MoPd4Ag (Pmmm)

The starting structure is a calculated one from the Alexandria database (agm005893431).

VASP relaxed the cell in r2SCAN, with PBE PAW potentials (Mo_sv, Pd, Ag), a 450 eV cutoff, Gaussian smearing of 0.1 eV. A copy was also relaxed with PBEsol (VASP) and the machine-learned potential MACE-MPA-0.

Computing times, on virtual CPUs of a shared Intel Xeon server
Method | k-points | One run
r2SCAN (VASP) | 14×10×5 | not given
PBEsol (VASP) | 14×10×5 | not given
rSCAN (GPAW) | 14×10×5 | 5.1 min on 8 CPUs
mBEEF (VASP) | 14×10×5 | not given
MACE-MPA-0 | n/a | under 1 s on 1 CPU
PBEsol+DMFT (w2dynamics) | 12×10×4 | not given
One run is the wall time to compute the 6-atom cell from scratch, at fixed geometry with those k-points, plus any analysis of its bands, orbitals and charges, which differs between methods. DMFT's k-points and times are for primitive cells, which can have fewer atoms, and one run covers its bands and all the iterations of its loop.

Optical values are for the mean permittivity over polarisations, from direct transitions, broadened by 0.1 eV or more, and lack excitons, local fields and phonons. They have a k-mesh of their own (28×20×10), which can leave them a few per cent off. Free electrons have Gaussian fillings of 0.2 eV here, and an assumed damping of 0.1 eV. In tests on known metals, the reflectance of orange or red light was typically 5 points off, but up to 30 in coloured ones such as copper and gold. In tests on known crystals, the index and extinction at 193 nm were typically 0.1 off, and at times 0.6. The density of states is a broadened average over interpolated bands, and can be 20% or more from the value at the Fermi level itself.

data_MoPd4Ag
_symmetry_space_group_name_H-M 'Pmmm'
_symmetry_Int_Tables_number 47
_cell_length_a 2.765
_cell_length_b 3.998
_cell_length_c 8.3
_cell_angle_alpha 90
_cell_angle_beta 90
_cell_angle_gamma 90
loop_
_atom_site_label
_atom_site_fract_x
_atom_site_fract_y
_atom_site_fract_z
Mo1 0 0 0
Pd1 0 0 0.322
Pd2 0.5 0.5 0.1605
Ag1 0.5 0.5 0.5

Formation energy (eV/atom): r2SCAN gives −0.077, PBEsol gives −0.094, MACE-MPA-0 gives −0.063
Volume per atom (Å³): r2SCAN gives 15.29, PBEsol gives 14.87, MACE-MPA-0 gives 15.70
Reflectance at 589 nm (%): r2SCAN gives 66.5, PBEsol gives 67.9
Refractive index at 589 nm: r2SCAN gives 3.70, PBEsol gives 3.66
Extinction coefficient at 193 nm: r2SCAN gives 1.91, PBEsol gives 1.88
Bulk modulus (GPa): MACE-MPA-0 gives 157
Density of states at E_F (states/eV per atom): r2SCAN gives 0.56, PBEsol gives 0.59

It has no band gap in r2SCAN, and the states at the Fermi level are mainly Pd d and Mo d. Dynamical mean-field theory (PBEsol+DMFT in w2dynamics; U = 3.2 eV and J = 0.53 eV on Mo d; U = 5.1 eV and J = 0.7 eV on Pd d) describes the paramagnet at 600 K. Such results depend on U and J. The paramagnet is a Fermi liquid. It has a mass enhancement of 1.1 and no large unscreened d moment.

At 0 K, MACE-MPA-0 finds it unstable, with imaginary vibration in a supercell of 48 atoms (down to 108i cm⁻¹).